Relaxed structures: Mg2CoSn

Films of Mg2CoSn were cut with (0001) or (11-20) faces. Each has the bulk's composition, and bare surfaces. Indices refer to the conventional cell of the ordered crystal (P63/mmc). The in-plane lattice was held at the bulk's, and all atoms relaxed.

The (0001) surface of Mg2CoSn (P63/mmc), 8.6 Å film, relaxed in r2SCAN:
8
Lattice="4.3917 0 0 -2.1958 3.8033 0 0 0 20.2697" pbc="T T F"
Mg 2.196 1.268 6.584
Sn 0 0 7.934
Co 0 2.536 8.012
Mg 2.196 1.268 9.492
Mg 0 2.536 10.778
Sn 0 0 12.336
Co 2.196 1.268 12.258
Mg 0 2.536 13.686

The (0001) surface of Mg2CoSn (P63/mmc), 8.6 Å film, relaxed in PBEsol:
8
Lattice="4.3828 0 0 -2.1914 3.7956 0 0 0 20.2697" pbc="T T F"
Mg 2.191 1.265 6.593
Sn 0 0 7.966
Co 0 2.53 8.021
Mg 2.191 1.265 9.506
Mg 0 2.53 10.763
Co 2.191 1.265 12.249
Sn 0 0 12.303
Mg 0 2.53 13.676

The (11-20) surface of Mg2CoSn (P63/mmc), 8.8 Å film, relaxed in r2SCAN:
32
Lattice="8.6563 0 0 0 7.6066 0 0 0 19.5819" pbc="T T F"
Sn 6.492 3.544 6.345
Sn 2.164 4.063 6.345
Mg 0.604 1.315 6.371
Mg 3.725 1.315 6.371
Mg 4.932 6.292 6.371
Mg 8.053 6.292 6.371
Co 6.492 1.112 6.689
Co 2.164 6.494 6.689
Co 2.164 2.621 8.505
Co 6.492 4.986 8.505
Mg 4.973 2.497 8.631
Mg 8.011 2.497 8.631
Mg 0.645 5.109 8.631
Mg 3.683 5.109 8.631
Sn 2.164 0.082 8.817
Sn 6.492 7.525 8.817
Sn 6.492 3.722 10.765
Sn 2.164 3.885 10.765
Mg 0.645 1.306 10.951
Mg 3.683 1.306 10.951
Mg 4.973 6.301 10.951
Mg 8.011 6.301 10.951
Co 6.492 1.182 11.077
Co 2.164 6.424 11.077
Co 2.164 2.691 12.893
Co 6.492 4.915 12.893
Sn 2.164 0.259 13.237
Mg 4.932 2.489 13.211
Mg 8.053 2.489 13.211
Mg 0.604 5.118 13.211
Mg 3.725 5.118 13.211
Sn 6.492 7.347 13.237

The (11-20) surface of Mg2CoSn (P63/mmc), 8.8 Å film, relaxed in PBEsol:
32
Lattice="8.5859 0 0 0 7.5913 0 0 0 19.5819" pbc="T T F"
Mg 0.596 1.311 6.358
Mg 3.697 1.311 6.358
Sn 6.439 3.543 6.351
Sn 2.146 4.048 6.351
Mg 4.889 6.28 6.358
Mg 7.99 6.28 6.358
Co 6.439 1.112 6.697
Co 2.146 6.479 6.697
Co 2.146 2.63 8.519
Co 6.439 4.961 8.519
Mg 4.921 2.484 8.628
Mg 7.958 2.484 8.628
Mg 0.628 5.107 8.628
Mg 3.665 5.107 8.628
Sn 2.146 0.097 8.814
Sn 6.439 7.494 8.814
Sn 6.439 3.698 10.768
Sn 2.146 3.893 10.768
Mg 0.628 1.311 10.954
Mg 3.665 1.311 10.954
Mg 4.921 6.28 10.954
Mg 7.958 6.28 10.954
Co 6.439 1.165 11.063
Co 2.146 6.426 11.063
Co 2.146 2.683 12.885
Co 6.439 4.908 12.885
Sn 2.146 0.252 13.231
Mg 4.889 2.485 13.224
Mg 7.99 2.485 13.224
Mg 0.596 5.107 13.224
Mg 3.697 5.107 13.224
Sn 6.439 7.339 13.231
